Relaxed structures from a DFT study of interstitial Zn in Y2O3 (Ia-3)

They can include metastable forms and reference structures, such as a clean host or a free molecule. Learned potentials proposed many of the starting structures, and made any amorphous part.

A periodic cell (O48Y32Zn, charge -2), relaxed in r2SCAN:
81
Lattice="0 0 -10.6087 0 10.6087 0 10.6087 0 0" pbc="T T T"
Y 10.555 0.003 -10.568
Y 7.965 2.305 -10.565
Y 5.36 5.267 -10.551
Y 7.958 7.6 -10.572
Y 2.581 8.193 -10.545
O 6.835 3.888 -9.478
O 1.476 6.635 -9.532
O 9.063 9.209 -9.515
O 3.761 1.384 -9.342
O 4.226 9.124 -9.297
O 9.498 1.454 -9.168
O 1.022 3.768 -9.227
O 6.396 6.788 -9.181
O 6.633 1.02 -9.114
O 3.953 4.213 -9.095
O 9.228 6.318 -9.095
O 1.336 9.507 -9.075
Y 10.577 7.926 -8.268
Y 5.292 2.609 -8.231
Y 2.298 5.216 -7.985
Y 7.611 5.272 -7.911
Y 2.971 10.552 -7.915
Y 8.245 10.58 -7.914
Y 10.593 2.599 -7.613
Y 5.29 7.92 -7.627
O 1.35 0.996 -6.775
O 9.181 4.159 -6.812
O 3.921 6.278 -6.818
O 6.653 9.507 -6.783
O 1.016 6.739 -6.724
O 9.55 9.084 -6.657
O 4.273 1.429 -6.645
O 6.339 3.763 -6.636
O 1.461 3.879 -6.395
O 3.797 9.135 -6.369
O 9.079 1.315 -6.3
O 6.782 6.645 -6.317
Y 10.555 5.237 -5.357
Y 2.644 2.301 -5.327
Y 5.28 5.205 -5.252
Y 2.632 7.496 -5.34
Y 7.959 8.263 -5.283
Y 7.89 2.917 -5.247
Y 5.238 10.515 -5.25
Y 0.003 10.562 -5.243
O 9.113 6.644 -4.252
O 1.472 9.148 -4.321
O 6.725 1.301 -4.221
O 3.759 3.889 -4.231
O 3.835 1.001 -3.984
O 1.357 6.109 -4.008
O 1.006 1.533 -3.902
O 9.51 3.768 -3.933
O 4.349 6.72 -3.934
O 6.394 9.047 -3.903
O 6.667 4.221 -3.771
O 9.242 9.523 -3.772
Y 0.064 7.861 -2.966
Y 5.135 2.513 -2.856
Y 8.295 5.256 -2.656
Y 2.955 5.408 -2.569
Y 7.619 10.588 -2.623
Y 2.321 0.332 -2.499
Zn 2.746 8.286 -2.55
Y 10.55 2.675 -2.271
Y 5.452 7.829 -2.304
O 9.209 1.024 -1.472
O 1.384 4.257 -1.495
O 3.857 1.315 -1.373
O 6.507 1.523 -1.36
O 4.312 3.983 -1.381
O 6.776 6.285 -1.432
O 0.999 9.329 -1.377
O 9.573 6.795 -1.35
O 9.11 3.927 -1.019
O 6.709 9.223 -1.031
O 1.242 1.505 -0.888
O 4.045 6.734 -0.82
Y 5.189 0.162 -0.058
Y 2.774 2.884 -0.09
Y 0.037 5.272 -0.001

A periodic cell (O48Y32Zn, charge -1, atomic moments summing to 0.6 μB), relaxed in r2SCAN:
81
Lattice="0 0 -10.6087 0 10.6087 0 10.6087 0 0" pbc="T T T"
Y 7.974 2.304 -10.553
Y 0.018 5.253 -10.594
Y 7.954 7.597 -10.565
Y 10.554 10.599 -10.563
Y 5.343 5.265 -10.548
Y 2.586 8.199 -10.54
O 6.826 3.893 -9.482
O 1.479 6.636 -9.548
O 9.059 9.205 -9.518
O 3.772 1.385 -9.34
O 4.223 9.117 -9.322
O 9.517 1.447 -9.163
O 1.02 3.764 -9.221
O 6.383 6.784 -9.189
O 6.642 1.029 -9.104
O 3.945 4.212 -9.102
O 9.221 6.314 -9.095
O 1.339 9.497 -9.076
Y 10.568 7.921 -8.273
Y 5.293 2.619 -8.226
Y 2.294 5.208 -7.99
Y 7.611 5.271 -7.906
Y 2.969 10.56 -7.923
Y 8.256 10.585 -7.912
Y 10.591 2.607 -7.6
Y 5.296 7.922 -7.633
O 1.354 0.998 -6.771
O 9.193 4.185 -6.785
O 3.92 6.281 -6.828
O 6.658 9.508 -6.791
O 1.01 6.729 -6.723
O 9.562 9.089 -6.656
O 4.274 1.432 -6.645
O 6.338 3.77 -6.627
O 1.467 3.891 -6.371
O 3.795 9.142 -6.384
O 9.089 1.32 -6.289
O 6.771 6.649 -6.316
Y 2.629 7.508 -5.399
Y 2.65 2.296 -5.332
Y 5.282 5.213 -5.258
Y 10.573 5.24 -5.322
Y 7.958 8.262 -5.298
Y 5.247 10.522 -5.262
Y 0.008 10.57 -5.251
Y 7.894 2.928 -5.241
O 1.499 9.149 -4.267
O 6.727 1.304 -4.216
O 3.754 3.89 -4.215
O 9.109 6.65 -4.244
O 3.837 0.992 -3.984
O 1.004 1.54 -3.902
O 9.518 3.777 -3.921
O 1.359 6.232 -3.938
O 4.287 6.736 -3.933
O 6.394 9.04 -3.913
O 6.659 4.232 -3.769
O 9.243 9.524 -3.776
Y 0.006 7.891 -2.973
Y 5.142 2.492 -2.846
Y 8.295 5.251 -2.65
Y 2.975 5.341 -2.587
Zn 2.816 8.374 -2.645
Y 7.611 10.587 -2.621
Y 2.305 0.349 -2.518
Y 10.539 2.668 -2.263
Y 5.476 7.802 -2.331
O 9.212 1.004 -1.468
O 1.379 4.255 -1.496
O 3.864 1.265 -1.366
O 6.518 1.521 -1.351
O 4.307 3.96 -1.375
O 6.766 6.279 -1.428
O 1.044 9.262 -1.362
O 9.576 6.796 -1.345
O 9.106 3.921 -1.014
O 6.675 9.214 -1.037
O 1.24 1.486 -0.894
O 3.984 6.709 -0.893
Y 2.771 2.865 -0.083
Y 5.221 0.17 -0.031

A periodic cell (O96Y64Zn, charge +2), relaxed in r2SCAN:
161
Lattice="-10.6087 -10.6087 0 -10.6087 0 -10.6087 0 -10.6087 -10.6087" pbc="T T T"
O -12.117 -12.01 -20.15
O -14.876 -14.438 -19.838
O -17.305 -16.969 -19.73
Y -13.617 -15.942 -18.567
Y -13.085 -10.609 -18.565
Zn -10.387 -10.609 -18.566
Y -15.925 -13.285 -18.226
Y -10.635 -7.794 -18.182
O -17.28 -14.88 -17.406
O -11.466 -11.917 -17.398
O -14.53 -11.689 -17.384
O -9.24 -9.583 -17.434
O -16.949 -19.725 -17.293
O -14.869 -17.412 -17.292
O -14.395 -14.53 -16.958
O -12.118 -9.209 -16.982
O -19.727 -17.297 -16.95
Y -13.25 -18.225 -15.917
Y -15.893 -15.909 -15.909
Y -18.556 -13.606 -15.912
Y -13.256 -12.921 -15.905
Y -15.929 -10.617 -15.896
Y -7.912 -8.278 -15.897
Y -10.603 -5.28 -15.885
Y -10.662 -10.522 -15.722
O -14.41 -19.837 -14.864
O -17.393 -17.292 -14.877
O -12.094 -14.524 -14.883
O -9.137 -11.949 -14.868
O -14.416 -9.24 -14.876
O -11.646 -17.407 -14.531
O -16.947 -14.424 -14.534
O -14.839 -12.13 -14.55
O -9.528 -9.064 -14.525
O -11.653 -6.805 -14.537
O -14.523 -16.953 -14.421
O -19.828 -14.876 -14.415
O -9.23 -14.859 -14.422
O -12.001 -11.665 -14.421
O -6.667 -9.554 -14.417
Y -15.893 -18.554 -13.601
Y -10.594 -13.273 -13.593
Y -18.206 -15.914 -13.261
Y -12.908 -15.914 -13.261
Y -3.006 -10.615 -13.274
Y -12.924 -5.305 -13.261
Y -13.614 -10.604 -13.249
Y -8.275 -10.601 -13.241
Y -10.594 -18.555 -12.93
Y -15.893 -13.274 -12.922
Y -5.306 -13.269 -12.92
Y -10.604 -7.94 -12.902
O -12.001 -20.163 -12.101
O -9.23 -16.968 -12.1
O -14.523 -14.875 -12.102
O -17.276 -11.665 -12.105
O -6.67 -11.647 -12.104
O -11.975 -9.572 -12.123
O -9.219 -6.344 -12.107
O -11.646 -14.421 -11.992
O -20.137 -12.154 -11.997
O -9.551 -12.101 -11.991
O -14.863 -9.118 -11.993
O -4.23 -9.089 -11.973
O -6.338 -6.795 -11.988
O -11.653 -3.805 -11.986
O -6.799 -14.536 -11.655
O -14.41 -11.99 -11.659
O -9.106 -9.228 -11.653
O -12.099 -6.685 -11.658
O -12.094 -17.303 -11.64
O -17.393 -14.536 -11.645
O -3.806 -11.979 -11.646
Y -7.968 -18.238 -10.608
Y -15.893 -15.918 -10.614
Y -10.601 -15.894 -10.616
Y -13.251 -13.603 -10.606
Y -18.521 -12.941 -10.625
Y -7.951 -12.916 -10.604
Y -15.887 -10.609 -10.629
Y -10.599 -10.611 -10.606
Y -5.32 -10.602 -10.626
Y -13.253 -8.306 -10.611
Y -2.647 -8.297 -10.618
Y -7.948 -7.613 -10.611
Y -10.603 -5.33 -10.638
Y -13.287 -3.016 -10.62
O -9.104 -14.534 -9.562
O -12.092 -11.988 -9.565
O -17.38 -9.234 -9.577
O -6.788 -9.225 -9.564
O -14.425 -6.694 -9.576
O -3.786 -6.688 -9.564
O -9.118 -3.922 -9.572
O -9.591 -17.394 -9.226
O -14.869 -14.415 -9.231
O -16.949 -12.103 -9.229
O -6.326 -12.095 -9.233
O -11.646 -9.114 -9.239
O -9.555 -6.795 -9.236
O -11.981 -14.871 -9.116
O -9.22 -11.654 -9.116
O -14.529 -9.572 -9.12
O -3.921 -9.53 -9.139
O -0.857 -9.302 -9.124
O -6.671 -6.338 -9.116
O -12.005 -4.317 -9.139
O -9.24 -1.027 -9.088
Y -10.602 -13.258 -8.295
Y -15.896 -7.946 -8.315
Y -5.316 -7.934 -8.296
Y -10.635 -2.816 -8.341
Y -8.287 -15.898 -7.96
Y -18.062 -10.609 -7.957
Y -12.907 -10.609 -7.957
Y -7.606 -10.609 -7.957
Y -8.287 -5.321 -7.954
Y -3.008 -5.277 -7.956
Y -10.602 -7.962 -7.619
Y -5.287 -2.664 -7.599
O -14.529 -11.648 -6.794
O -9.22 -9.565 -6.798
O -11.981 -6.348 -6.798
O -1.396 -6.294 -6.774
O -6.696 -4.249 -6.792
O -9.555 -14.424 -6.677
O -11.646 -12.105 -6.675
O -6.326 -9.123 -6.681
O -4.268 -6.781 -6.685
O -9.591 -3.825 -6.688
O -6.788 -11.994 -6.35
O -9.104 -6.685 -6.352
O -12.092 -9.231 -6.348
O -3.817 -3.916 -6.338
O -6.772 -1.376 -6.337
Y -13.253 -12.913 -5.303
Y -15.887 -10.61 -5.285
Y -10.599 -10.608 -5.307
Y -7.951 -8.303 -5.309
Y -2.679 -7.594 -5.293
Y -10.601 -5.325 -5.298
Y -5.317 -5.294 -5.297
Y -7.968 -2.981 -5.306
O -9.106 -11.991 -4.262
O -6.799 -6.683 -4.259
O -1.49 -3.926 -4.256
O -9.551 -9.118 -3.924
O -6.362 -3.797 -3.929
O -4.254 -1.492 -3.92
O -11.975 -11.647 -3.791
O -6.67 -9.572 -3.809
O -3.933 -6.343 -3.809
Y -10.603 -13.279 -3.012
Y -5.306 -7.95 -2.994
Y -8.275 -10.618 -2.673
Y -7.614 -5.305 -2.653
O -3.933 -4.267 -1.496
O -6.362 -6.814 -1.376
O -9.137 -9.27 -1.047
Y -10.662 -10.697 -0.192
Y -5.317 -5.316 -0.008

A periodic cell (O96Y64Zn), relaxed in r2SCAN:
161
Lattice="-10.6087 -10.6087 0 -10.6087 0 -10.6087 0 -10.6087 -10.6087" pbc="T T T"
O -12.209 -12.082 -20.167
Zn -20.083 -20.066 -20.067
O -14.9 -14.449 -19.831
O -17.304 -16.941 -19.713
Y -13.603 -15.919 -18.553
Y -12.9 -10.615 -18.568
Y -15.906 -13.257 -18.214
Y -10.524 -7.951 -18.17
O -17.283 -14.857 -17.396
O -14.525 -11.645 -17.407
O -16.94 -19.713 -17.305
O -14.856 -17.396 -17.285
O -11.646 -12.098 -17.289
O -9.181 -9.644 -17.215
O -14.414 -14.53 -16.953
O -12.078 -9.219 -16.989
O -19.712 -17.303 -16.939
Y -13.255 -18.214 -15.908
Y -15.91 -15.911 -15.912
Y -10.604 -15.912 -15.904
Y -18.551 -13.603 -15.919
Y -13.255 -12.916 -15.91
Y -15.902 -10.605 -15.912
Y -10.606 -10.61 -15.873
Y -7.952 -8.317 -15.876
O -14.448 -19.83 -14.901
O -17.394 -17.284 -14.857
O -12.1 -14.538 -14.871
O -14.405 -9.232 -14.881
O -9.113 -11.996 -14.838
O -11.644 -17.407 -14.527
O -16.951 -14.415 -14.53
O -14.869 -12.101 -14.539
O -9.564 -9.112 -14.478
O -11.649 -6.807 -14.538
O -14.529 -16.953 -14.416
O -19.829 -14.9 -14.449
O -9.232 -14.882 -14.407
O -11.991 -11.672 -14.4
O -6.676 -9.568 -14.412
Y -15.917 -18.552 -13.605
Y -10.605 -13.263 -13.595
Y -18.212 -15.907 -13.257
Y -12.914 -15.91 -13.257
Y -13.593 -10.606 -13.263
Y -3.079 -10.612 -13.325
Y -12.922 -5.322 -13.275
Y -8.297 -10.608 -13.243
Y -10.614 -18.568 -12.902
Y -15.908 -13.256 -12.916
Y -5.322 -13.276 -12.923
Y -10.599 -7.949 -12.901
O -12.081 -20.167 -12.21
O -9.219 -16.99 -12.078
O -14.537 -14.87 -12.102
O -20.164 -12.211 -12.084
O -17.287 -11.647 -12.1
O -6.663 -11.65 -12.099
O -11.973 -9.559 -12.098
O -9.221 -6.335 -12.096
O -11.67 -14.4 -11.993
O -9.559 -12.098 -11.975
O -14.836 -9.114 -11.997
O -4.283 -9.118 -11.99
O -6.344 -6.789 -11.982
O -11.665 -3.788 -12.002
O -6.807 -14.538 -11.65
O -14.398 -11.993 -11.672
O -3.788 -12.002 -11.666
O -12.097 -6.664 -11.651
O -12.098 -17.289 -11.648
O -17.405 -14.527 -11.646
O -9.103 -9.224 -11.629
Y -15.91 -15.903 -10.606
Y -10.609 -15.874 -10.607
Y -13.261 -13.594 -10.607
Y -18.566 -12.902 -10.616
Y -7.948 -12.9 -10.601
Y -15.872 -10.607 -10.611
Y -10.6 -10.601 -10.601
Y -5.291 -10.612 -10.599
Y -13.242 -8.298 -10.608
Y -2.658 -8.298 -10.626
Y -7.948 -7.605 -10.601
Y -10.597 -5.293 -10.613
Y -13.323 -3.08 -10.612
Y -7.954 -18.179 -10.524
O -9.111 -14.478 -9.565
O -12.096 -11.974 -9.56
O -17.213 -9.181 -9.646
O -6.781 -9.228 -9.564
O -14.41 -6.677 -9.569
O -3.802 -6.68 -9.572
O -9.114 -3.907 -9.556
O -1.012 -9.257 -9.358
O -9.357 -1.017 -9.256
O -9.646 -17.214 -9.18
O -14.88 -14.406 -9.233
O -16.988 -12.078 -9.221
O -6.333 -12.095 -9.223
O -11.628 -9.104 -9.224
O -9.562 -6.783 -9.229
O -11.995 -14.838 -9.114
O -9.222 -11.629 -9.105
O -14.477 -9.565 -9.112
O -3.905 -9.556 -9.116
O -6.676 -6.341 -9.108
O -11.988 -4.285 -9.119
Y -10.606 -13.243 -8.299
Y -15.874 -7.954 -8.317
Y -5.296 -7.951 -8.301
Y -10.623 -2.659 -8.298
Y -8.316 -15.875 -7.954
Y -18.177 -10.522 -7.959
Y -8.3 -5.298 -7.952
Y -2.99 -5.295 -7.962
Y -12.899 -10.601 -7.95
Y -7.604 -10.6 -7.95
Y -10.599 -7.949 -7.606
Y -5.322 -2.646 -7.615
O -14.537 -11.65 -6.809
O -9.227 -9.564 -6.784
O -11.981 -6.346 -6.79
O -1.38 -6.334 -6.802
O -6.688 -4.257 -6.793
O -9.567 -14.41 -6.677
O -11.649 -12.099 -6.664
O -6.34 -9.108 -6.679
O -4.257 -6.792 -6.689
O -9.571 -3.804 -6.68
O -3.823 -3.922 -6.354
O -6.787 -11.982 -6.346
O -12.094 -9.223 -6.335
O -9.106 -6.678 -6.342
O -6.803 -1.381 -6.338
Y -13.275 -12.923 -5.324
Y -10.611 -10.599 -5.294
Y -7.95 -8.301 -5.298
Y -2.647 -7.614 -5.321
Y -5.309 -5.309 -5.31
Y -0.004 -5.321 -5.323
Y -7.961 -2.99 -5.296
Y -5.324 -0.005 -5.324
O -9.117 -11.989 -4.285
O -6.792 -6.689 -4.258
O -1.51 -3.951 -4.291
O -4.29 -1.51 -3.952
O -9.554 -9.115 -3.908
O -6.353 -3.823 -3.923
O -12 -11.665 -3.789
O -6.678 -9.572 -3.805
O -3.922 -6.354 -3.823
Y -10.611 -13.324 -3.081
Y -5.295 -7.962 -2.991
Y -8.296 -10.625 -2.66
Y -7.614 -5.323 -2.647
O -3.951 -4.291 -1.51
O -6.335 -6.804 -1.381
O -9.255 -9.358 -1.017
Y -0.349 -0.354 -0.354
Y -5.322 -5.324 -0.005

A periodic cell (O96Y64Zn, charge -2), relaxed in r2SCAN:
161
Lattice="-10.6087 -10.6087 0 -10.6087 0 -10.6087 0 -10.6087 -10.6087" pbc="T T T"
O -12.09 -11.956 -20.194
O -14.819 -14.407 -19.824
O -17.267 -16.966 -19.708
Y -13.594 -15.907 -18.55
Y -12.912 -10.584 -18.579
Y -15.897 -13.232 -18.263
Y -10.594 -7.944 -18.226
O -17.271 -14.847 -17.424
O -14.524 -11.631 -17.424
O -9.221 -9.556 -17.424
O -16.936 -19.752 -17.344
O -14.889 -17.399 -17.279
O -11.641 -12.085 -17.308
O -19.718 -17.263 -16.987
O -14.417 -14.515 -16.953
O -12.089 -9.22 -16.964
Y -7.934 -8.281 -15.972
Y -13.31 -18.248 -15.888
Y -21.189 -15.896 -15.919
Y -15.899 -15.922 -15.887
Y -18.54 -13.587 -15.93
Y -13.242 -12.9 -15.915
Y -5.338 -10.659 -15.894
Y -10.578 -10.616 -15.888
O -14.46 -19.876 -14.858
O -17.43 -17.278 -14.874
O -12.103 -14.537 -14.886
O -9.118 -12.025 -14.932
O -14.407 -9.207 -14.873
O -11.674 -17.425 -14.556
O -9.226 -15.071 -14.629
O -6.741 -9.561 -14.633
O -11.648 -6.758 -14.554
O -16.939 -14.387 -14.548
O -14.858 -12.085 -14.548
O -9.585 -9.032 -14.544
O -14.547 -16.965 -14.406
O -19.821 -14.835 -14.443
O -11.974 -11.641 -14.422
Y -10.553 -13.314 -13.605
Y -5.425 -8.073 -13.491
Y -18.194 -15.874 -13.262
Y -12.93 -15.918 -13.285
Y -13.597 -10.592 -13.274
Y -2.962 -10.589 -13.253
Y -12.875 -5.283 -13.274
Zn -7.87 -12.901 -13.169
Y -8.262 -10.235 -13.145
Y -10.578 -18.534 -12.937
Y -5.145 -13.353 -12.942
Y -15.894 -13.236 -12.925
Y -10.657 -7.901 -12.896
O -11.907 -20.163 -12.117
O -9.202 -16.942 -12.098
O -14.51 -14.828 -12.114
O -17.277 -11.624 -12.119
O -12.046 -9.532 -12.104
O -9.21 -6.307 -12.142
O -11.644 -14.396 -11.996
O -20.153 -12.078 -12
O -9.596 -11.855 -12.016
O -6.719 -9.271 -12.005
O -14.889 -9.092 -11.988
O -4.043 -9.049 -11.998
O -6.266 -6.601 -12.024
O -11.619 -3.779 -11.99
O -12.059 -17.258 -11.668
O -17.38 -14.466 -11.658
O -14.407 -11.962 -11.661
O -3.879 -11.96 -11.664
O -12.112 -6.653 -11.649
O -6.565 -14.505 -11.468
O -9.356 -9.072 -11.531
Y -5.379 -10.396 -10.68
Y -7.817 -7.696 -10.726
Y -7.931 -18.2 -10.618
Y -15.889 -15.863 -10.609
Y -10.573 -15.875 -10.643
Y -13.242 -13.582 -10.623
Y -7.997 -12.987 -10.551
Y -18.549 -12.895 -10.623
Y -15.908 -10.594 -10.622
Y -10.65 -10.574 -10.597
Y -13.271 -8.293 -10.604
Y -2.589 -8.25 -10.601
Y -15.846 -5.334 -10.591
Y -10.568 -5.312 -10.612
Y -13.241 -2.971 -10.597
O -17.403 -9.229 -9.582
O -3.777 -6.643 -9.564
O -9.098 -3.911 -9.602
O -9.112 -14.535 -9.527
O -12.128 -11.98 -9.533
O -14.376 -6.697 -9.515
O -6.808 -9.167 -9.355
O -6.353 -12.041 -9.31
O -9.558 -6.796 -9.254
O -9.55 -17.393 -9.243
O -14.825 -14.381 -9.23
O -16.937 -12.099 -9.248
O -11.707 -9.101 -9.207
O -1.007 -9.109 -9.228
O -11.964 -14.856 -9.129
O -9.248 -11.66 -9.094
O -14.543 -9.574 -9.121
O -3.922 -9.512 -9.136
O -6.641 -6.328 -9.149
O -11.97 -4.245 -9.117
O -9.215 -1.032 -9.13
Y -10.619 -13.244 -8.283
Y -15.9 -7.966 -8.295
Y -5.287 -7.923 -8.268
Y -10.592 -2.638 -8.323
Y -8.275 -15.908 -7.957
Y -18.205 -10.615 -7.965
Y -8.295 -5.337 -8.018
Y -2.965 -5.285 -7.965
Y -12.932 -10.597 -7.94
Y -7.616 -10.596 -7.939
Y -10.601 -7.959 -7.644
Y -5.292 -2.659 -7.621
O -14.533 -11.666 -6.801
O -9.23 -9.562 -6.79
O -12.018 -6.402 -6.834
O -1.352 -6.327 -6.804
O -6.665 -4.295 -6.834
O -9.567 -3.825 -6.758
O -9.551 -14.402 -6.684
O -11.642 -12.091 -6.675
O -4.209 -6.789 -6.68
O -6.321 -9.081 -6.622
O -6.766 -11.976 -6.362
O -9.117 -6.695 -6.4
O -3.788 -3.924 -6.355
O -6.801 -1.421 -6.392
O -12.11 -9.24 -6.326
Y -10.644 -5.324 -5.375
Y -7.96 -3.064 -5.363
Y -13.242 -12.912 -5.312
Y -10.598 -10.586 -5.305
Y -5.291 -10.585 -5.305
Y -7.95 -8.261 -5.299
Y -2.628 -7.601 -5.307
Y -5.297 -5.327 -5.318
O -9.086 -11.966 -4.277
O -6.788 -6.669 -4.264
O -1.464 -3.905 -4.274
O -6.241 -3.856 -3.959
O -9.551 -9.099 -3.931
O -4.193 -1.517 -3.924
O -11.953 -11.64 -3.809
O -6.668 -9.551 -3.803
O -3.9 -6.329 -3.81
Y -10.581 -13.242 -3.004
Y -5.311 -7.918 -3
Y -8.284 -10.585 -2.663
Y -7.638 -5.187 -2.604
O -3.826 -4.301 -1.457
O -6.328 -6.765 -1.374
O -9.079 -9.21 -1.052
Y -10.577 -10.582 -0.012

A periodic cell (O96Y64Zn, charge -1, atomic moments summing to 0.6 μB), relaxed in r2SCAN:
161
Lattice="-10.6087 -10.6087 0 -10.6087 0 -10.6087 0 -10.6087 -10.6087" pbc="T T T"
O -12.106 -12.051 -20.215
O -14.886 -14.425 -19.838
O -17.278 -16.938 -19.718
Y -13.631 -15.922 -18.554
Y -12.868 -10.678 -18.541
Zn -9.865 -10.97 -18.396
Y -15.928 -13.262 -18.217
Y -10.61 -7.966 -18.244
O -8.979 -9.356 -17.58
O -17.309 -14.877 -17.391
O -14.597 -11.658 -17.387
O -16.789 -19.696 -17.253
O -14.855 -17.401 -17.283
O -11.947 -12.411 -17.201
O -19.714 -17.262 -16.926
O -14.482 -14.576 -16.945
O -12.097 -9.261 -16.91
Y -13.263 -18.228 -15.903
Y -10.613 -15.958 -15.87
Y -15.942 -15.944 -15.91
Y -18.567 -13.61 -15.907
Y -10.674 -10.725 -15.875
Y -7.925 -8.305 -15.929
Y -10.602 -5.316 -15.917
Y -13.391 -13.023 -15.81
O -14.43 -9.226 -14.876
O -14.38 -19.839 -14.825
O -17.414 -17.304 -14.847
O -12.13 -14.597 -14.816
O -9.136 -12.014 -14.811
O -9.567 -9.154 -14.591
O -11.677 -17.439 -14.518
O -16.947 -14.429 -14.523
O -14.95 -12.063 -14.485
O -11.654 -6.806 -14.543
O -14.553 -16.969 -14.41
O -19.833 -14.877 -14.414
O -9.237 -14.873 -14.43
O -12.016 -11.714 -14.382
O -6.668 -9.577 -14.416
Y -15.914 -18.58 -13.587
Y -10.617 -13.305 -13.581
Y -18.216 -15.912 -13.252
Y -13.608 -10.603 -13.273
Y -8.296 -10.626 -13.272
Y -12.914 -5.314 -13.275
Y -12.941 -15.945 -13.23
Y -2.98 -10.626 -13.239
Y -10.593 -7.969 -12.951
Y -10.608 -18.562 -12.909
Y -15.931 -13.263 -12.889
Y -5.316 -13.268 -12.938
O -11.995 -20.159 -12.125
O -9.228 -16.937 -12.1
O -14.548 -14.875 -12.087
O -6.684 -11.661 -12.104
O -17.282 -11.64 -12.099
O -11.97 -9.566 -12.122
O -9.219 -6.362 -12.114
O -11.66 -14.44 -11.962
O -20.185 -12.114 -12.005
O -9.572 -12.119 -11.976
O -14.833 -9.095 -12.003
O -4.285 -9.146 -11.983
O -6.341 -6.799 -11.977
O -11.656 -3.823 -12.007
O -6.8 -14.536 -11.664
O -14.389 -11.992 -11.664
O -3.82 -12.01 -11.652
O -9.108 -9.238 -11.675
O -12.074 -6.687 -11.675
O -12.104 -17.294 -11.637
O -17.421 -14.534 -11.632
Y -10.63 -21.201 -10.63
Y -7.946 -18.24 -10.603
Y -10.604 -15.928 -10.598
Y -13.257 -13.615 -10.6
Y -18.554 -12.86 -10.591
Y -7.957 -12.925 -10.612
Y -15.856 -10.594 -10.644
Y -10.602 -10.617 -10.622
Y -5.295 -10.632 -10.594
Y -13.223 -8.291 -10.623
Y -2.679 -8.3 -10.611
Y -7.954 -7.623 -10.612
Y -10.592 -5.29 -10.637
Y -5.318 -5.302 -10.588
Y -13.27 -3.028 -10.626
O -9.111 -14.537 -9.562
O -12.093 -11.993 -9.57
O -17.254 -9.164 -9.614
O -6.801 -9.242 -9.571
O -14.401 -6.676 -9.585
O -3.829 -6.69 -9.567
O -19.453 -11.174 -9.473
O -9.162 -3.846 -9.525
O -1.103 -9.026 -9.28
O -9.553 -17.405 -9.227
O -14.845 -14.449 -9.221
O -16.804 -12.119 -9.237
O -6.363 -12.115 -9.229
O -11.62 -9.114 -9.244
O -9.563 -6.781 -9.244
O -12.039 -4.365 -9.166
O -11.979 -14.877 -9.102
O -9.232 -11.651 -9.123
O -14.48 -9.562 -9.13
O -3.925 -9.594 -9.101
O -6.692 -6.362 -9.114
Y -10.6 -13.266 -8.303
Y -5.301 -7.978 -8.301
Y -15.852 -7.927 -8.326
Y -10.778 -2.818 -8.146
Y -17.881 -10.584 -7.953
Y -12.891 -10.608 -7.962
Y -7.62 -10.614 -7.958
Y -8.311 -5.305 -7.957
Y -2.988 -5.33 -7.957
Y -8.301 -15.92 -7.949
Y -10.609 -7.948 -7.616
Y -5.245 -2.677 -7.586
O -14.477 -11.653 -6.79
O -9.238 -9.569 -6.808
O -1.375 -6.362 -6.798
O -11.993 -6.347 -6.787
O -6.69 -4.252 -6.822
O -9.57 -14.416 -6.678
O -11.624 -12.101 -6.684
O -6.364 -9.115 -6.686
O -4.27 -6.803 -6.686
O -9.61 -3.939 -6.658
O -12.099 -9.225 -6.353
O -9.118 -6.711 -6.353
O -6.828 -11.99 -6.348
O -3.786 -3.946 -6.339
O -6.634 -1.389 -6.289
Y -8.014 -2.927 -5.395
Y -13.228 -12.926 -5.304
Y -15.837 -10.613 -5.26
Y -10.602 -10.605 -5.303
Y -5.318 -10.606 -5.309
Y -7.961 -8.305 -5.306
Y -2.653 -7.623 -5.313
Y -5.324 -5.294 -5.308
O -9.11 -11.985 -4.262
O -6.802 -6.677 -4.271
O -1.484 -3.936 -4.264
O -6.372 -3.788 -3.957
O -9.573 -9.111 -3.938
O -4.215 -1.514 -3.914
O -11.973 -11.656 -3.813
O -6.693 -9.552 -3.803
O -3.933 -6.346 -3.824
Y -10.599 -13.264 -3
Y -5.309 -7.949 -3.003
Y -7.619 -5.29 -2.672
Y -8.305 -10.601 -2.645
O -3.939 -4.277 -1.517
O -6.353 -6.795 -1.385
O -9.12 -9.193 -1.093
Y -5.315 -5.303 -0.012
